Relaxed structures: V2Ta3Nb2C7

The amount of O in V2Ta3Nb2C7 was varied, by putting it in place of one C atom (site 3 of 7) in cells of 42 and 14 atoms. In each cell the atoms and the lattice relaxed.

V2Ta3Nb2C7 (R3m), relaxed in HSE06:
{"group": "R3m", "cell": {"a": 3.098, "c": 52.504}, "sites": [["C", "3a", 0, 0, 0.0733], ["C", "3a", 0, 0, 0.2146], ["C", "3a", 0, 0, 0.3574], ["C", "3a", 0, 0, 0.4996], ["C", "3a", 0, 0, 0.6409], ["C", "3a", 0, 0, 0.7891], ["C", "3a", 0, 0, 0.9249], ["Nb", "3a", 0, 0, 0.2825], ["Nb", "3a", 0, 0, 0.9995], ["Ta", "3a", 0, 0, 0.432], ["Ta", "3a", 0, 0, 0.7147], ["Ta", "3a", 0, 0, 0.8571], ["V", "3a", 0, 0, 0.1437], ["V", "3a", 0, 0, 0.5706]]}

V2Ta3Nb2C7 (R3m), relaxed in HSE12s:
{"group": "R3m", "cell": {"a": 3.091, "c": 52.394}, "sites": [["C", "3a", 0, 0, 0.0751], ["C", "3a", 0, 0, 0.2108], ["C", "3a", 0, 0, 0.3591], ["C", "3a", 0, 0, 0.5005], ["C", "3a", 0, 0, 0.6426], ["C", "3a", 0, 0, 0.7853], ["C", "3a", 0, 0, 0.9266], ["Nb", "3a", 0, 0, 0.0005], ["Nb", "3a", 0, 0, 0.7175], ["Ta", "3a", 0, 0, 0.1429], ["Ta", "3a", 0, 0, 0.2853], ["Ta", "3a", 0, 0, 0.568], ["V", "3a", 0, 0, 0.4295], ["V", "3a", 0, 0, 0.8562]]}

O substituting for C (site 3 of 7) in V2Ta3Nb2C7 (R3m), 4.76% O, relaxed in r2SCAN:
42
Lattice="-0.0005 -5.4025 0.0004 -4.6779 2.7008 -0.0007 1.5573 -0.8991 -17.6894" pbc="T T T"
C -3.121 -1.8 -16.389
C -0.002 -1.799 -16.389
C -1.561 0.901 -16.376
Ta -1.564 -2.698 -15.117
Ta -3.124 0.002 -15.117
Ta 0.004 -0.002 -15.115
C -0.001 -3.601 -13.793
C -1.561 -0.9 -13.793
C -3.121 1.802 -13.797
Ta -3.12 -1.817 -12.472
Ta 0.013 -1.791 -12.472
Ta -1.576 0.91 -12.475
C -1.555 -2.698 -11.221
C -3.119 -0.006 -11.221
C -0.007 0.004 -11.221
V -0.001 -3.602 -10.121
V -1.559 -0.9 -10.122
V -3.118 1.8 -9.972
C -3.119 -1.818 -8.876
C 0.015 -1.792 -8.875
C -1.574 0.909 -8.877
Ta -3.119 -0.092 -7.65
Ta -1.481 -2.655 -7.65
Ta -0.079 0.045 -7.65
O -3.117 1.799 -6.528
C -0.001 -3.602 -6.305
C -1.56 -0.899 -6.306
V -0.238 -1.937 -5.055
V -3.12 -1.527 -5.055
V -1.325 0.765 -5.055
C -1.585 -2.715 -3.993
C -3.12 0.029 -3.993
C 0.023 -0.013 -3.991
Nb -3.12 1.801 -2.773
Nb -0.002 -3.599 -2.562
Nb -1.563 -0.9 -2.563
C -3.121 -1.807 -1.333
C 0.004 -1.796 -1.333
C -1.566 0.904 -1.334
Nb -1.574 -2.712 0
Nb -3.117 0.017 -0.001
Nb -4.662 2.692 -0.013

O substituting for C (site 3 of 7) in V2Ta3Nb2C7 (R3m), 4.76% O, relaxed in PBEsol:
42
Lattice="-0.0006 -5.3688 0.0004 -4.6486 2.6838 -0.0008 1.5474 -0.8934 -17.5661" pbc="T T T"
C -3.102 -1.789 -16.285
C -0.002 -1.788 -16.284
C -1.551 0.896 -16.274
Ta -1.552 -2.678 -15.011
Ta -3.106 -0.001 -15.012
Ta 0.003 -0.002 -15.01
C -0.002 -3.579 -13.694
C -1.551 -0.894 -13.695
C -3.1 1.79 -13.699
Ta -3.101 -1.8 -12.385
Ta 0.007 -1.784 -12.385
Ta -1.56 0.901 -12.388
C -1.548 -2.683 -11.127
C -3.099 -0.003 -11.128
C -0.005 0.003 -11.127
V 0 -3.579 -10.03
V -1.55 -0.895 -10.03
V -3.1 1.79 -9.92
C -3.1 -1.805 -8.824
C 0.013 -1.782 -8.823
C -1.563 0.902 -8.825
Ta -1.479 -2.643 -7.594
Ta -3.1 -0.082 -7.594
Ta -0.071 0.041 -7.594
O -3.097 1.788 -6.449
C -0.002 -3.58 -6.257
C -1.55 -0.894 -6.258
V -0.222 -1.916 -5.023
V -3.101 -1.535 -5.023
V -1.332 0.769 -5.023
C -1.578 -2.699 -3.967
C -3.101 0.031 -3.967
C 0.026 -0.015 -3.965
Nb -3.1 1.79 -2.736
Nb -0.002 -3.578 -2.563
Nb -1.552 -0.895 -2.564
C -3.101 -1.798 -1.329
C 0.006 -1.784 -1.329
C -1.558 0.899 -1.33
Nb -1.558 -2.69 -0.009
Nb -3.099 0.01 -0.009
Nb -4.64 2.679 -0.015

O substituting for C (site 3 of 7) in V2Ta3Nb2C7 (R3m), 4.76% O, relaxed in HSE06:
42
Lattice="-0.0005 -5.3748 0.0005 -4.654 2.687 -0.0009 1.5487 -0.8941 -17.5975" pbc="T T T"
C -3.106 -1.791 -16.317
C -0.003 -1.789 -16.317
C -1.553 0.897 -16.301
Ta -1.558 -2.686 -15.044
Ta -3.107 0.005 -15.045
Ta 0.002 -0.001 -15.042
C -0.002 -3.582 -13.719
C -1.553 -0.895 -13.719
C -3.105 1.793 -13.725
Ta -3.105 -1.809 -12.399
Ta 0.014 -1.782 -12.398
Ta -1.569 0.906 -12.399
C -1.547 -2.685 -11.146
C -3.103 -0.005 -11.147
C -0.007 0.004 -11.146
V 0 -3.582 -10.071
V -1.553 -0.897 -10.072
V -3.102 1.791 -9.916
C -3.103 -1.812 -8.838
C 0.017 -1.782 -8.837
C -1.568 0.905 -8.839
Ta -1.473 -2.641 -7.603
Ta -3.104 -0.091 -7.603
Ta -0.078 0.045 -7.604
O -3.1 1.79 -6.497
C -0.002 -3.584 -6.261
C -1.551 -0.894 -6.262
V -0.247 -1.933 -5.029
V -3.104 -1.507 -5.03
V -1.308 0.755 -5.029
C -1.574 -2.698 -3.979
C -3.105 0.024 -3.98
C 0.019 -0.011 -3.977
Nb -3.104 1.792 -2.757
Nb -0.003 -3.578 -2.549
Nb -1.557 -0.896 -2.55
C -3.105 -1.8 -1.33
C 0.006 -1.786 -1.33
C -1.56 0.901 -1.332
Nb -1.567 -2.699 -0.003
Nb -3.101 0.019 -0.003
Nb -4.637 2.677 -0.021

O substituting for C (site 3 of 7) in V2Ta3Nb2C7 (R3m), 4.76% O, relaxed in HSE12s:
42
Lattice="-0.0004 -5.3641 0.0004 -4.6448 2.6817 -0.0008 1.546 -0.8926 -17.5626" pbc="T T T"
C -3.1 -1.788 -16.285
C -0.002 -1.786 -16.285
C -1.55 0.895 -16.271
Ta -1.555 -2.683 -15.012
Ta -3.1 0.006 -15.013
Ta 0.001 -0.001 -15.01
C -0.001 -3.575 -13.69
C -1.55 -0.894 -13.691
C -3.099 1.789 -13.696
Ta -3.098 -1.805 -12.374
Ta 0.014 -1.778 -12.373
Ta -1.566 0.904 -12.371
C -1.544 -2.679 -11.119
C -3.097 -0.006 -11.119
C -0.007 0.004 -11.118
V -1.549 -0.897 -10.05
V 0.001 -3.574 -10.05
V -3.096 1.787 -9.893
C -3.097 -1.809 -8.821
C 0.018 -1.778 -8.821
C -1.566 0.904 -8.823
Ta -1.471 -2.636 -7.585
Ta -3.098 -0.091 -7.585
Ta -0.077 0.045 -7.586
O -3.093 1.786 -6.493
C -0.001 -3.577 -6.245
C -1.548 -0.892 -6.246
V -0.251 -1.932 -5.02
V -3.098 -1.499 -5.02
V -1.3 0.751 -5.02
C -1.569 -2.692 -3.977
C -3.099 0.023 -3.977
C 0.017 -0.01 -3.974
Nb -3.097 1.788 -2.752
Nb -0.003 -3.571 -2.544
Nb -1.555 -0.894 -2.544
C -3.099 -1.796 -1.329
C 0.006 -1.782 -1.329
C -1.557 0.899 -1.331
Nb -1.564 -2.694 -0.006
Nb -3.095 0.019 -0.007
Nb -4.628 2.672 -0.025

O substituting for C (site 3 of 7) in V2Ta3Nb2C7 (R3m), 14.3% O, relaxed in r2SCAN:
14
Lattice="-3.1169 0 0 1.5585 -2.6993 0 1.5585 0.8998 17.8227" pbc="T T T"
Nb 0 0 0.038
C -1.558 -0.9 1.323
Ta 0 -1.8 2.6
C 0 0 3.935
Ta -1.558 -0.9 5.225
C 0 -1.8 6.474
V 0 0 7.7
C -1.558 -0.9 8.827
Ta 0 -1.8 9.934
O 0 0 11.301
V 1.558 -0.9 12.94
C 0 -1.8 13.827
Nb 0 0 15.199
C 1.558 -0.9 16.525

O substituting for C (site 3 of 7) in V2Ta3Nb2C7 (R3m), 14.3% O, relaxed in PBEsol:
14
Lattice="-3.0952 0 0 1.5476 -2.6805 0 1.5476 0.8935 17.7353" pbc="T T T"
Nb 0 0 0.031
C -1.548 -0.894 1.308
Ta 0 -1.787 2.589
C 0 0 3.912
Ta -1.548 -0.894 5.194
C 0 -1.787 6.459
V 0 0 7.659
C -1.548 -0.894 8.767
Ta 0 -1.787 9.9
O 0 0 11.259
V 1.548 -0.894 12.869
C 0 -1.787 13.768
Nb 0 0 15.124
C 1.548 -0.894 16.439

O substituting for C (site 3 of 7) in V2Ta3Nb2C7 (R3m), 14.3% O, relaxed in HSE06:
14
Lattice="-3.0991 0 0 1.5495 -2.6839 0 1.5495 0.8946 17.7925" pbc="T T T"
Nb 0 0 0.033
C -1.55 -0.895 1.311
Ta 0 -1.789 2.6
C 0 0 3.925
Ta -1.55 -0.895 5.204
C 0 -1.789 6.467
V 0 0 7.687
C -1.55 -0.895 8.778
Ta 0 -1.789 9.911
O 0 0 11.249
V 1.55 -0.895 12.961
C 0 -1.789 13.821
Nb 0 0 15.192
C 1.55 -0.895 16.514

O substituting for C (site 3 of 7) in V2Ta3Nb2C7 (R3m), 14.3% O, relaxed in HSE12s:
14
Lattice="-3.0928 0 0 1.5464 -2.6785 0 1.5464 0.8928 17.7308" pbc="T T T"
Nb 0 0 0.026
C -1.546 -0.893 1.303
Ta 0 -1.786 2.59
C 0 0 3.913
Ta -1.546 -0.893 5.192
C 0 -1.786 6.453
V 0 0 7.668
C -1.546 -0.893 8.753
Ta 0 -1.786 9.883
O 0 0 11.219
V 1.546 -0.893 12.909
C 0 -1.786 13.762
Nb 0 0 15.129
C 1.546 -0.893 16.448
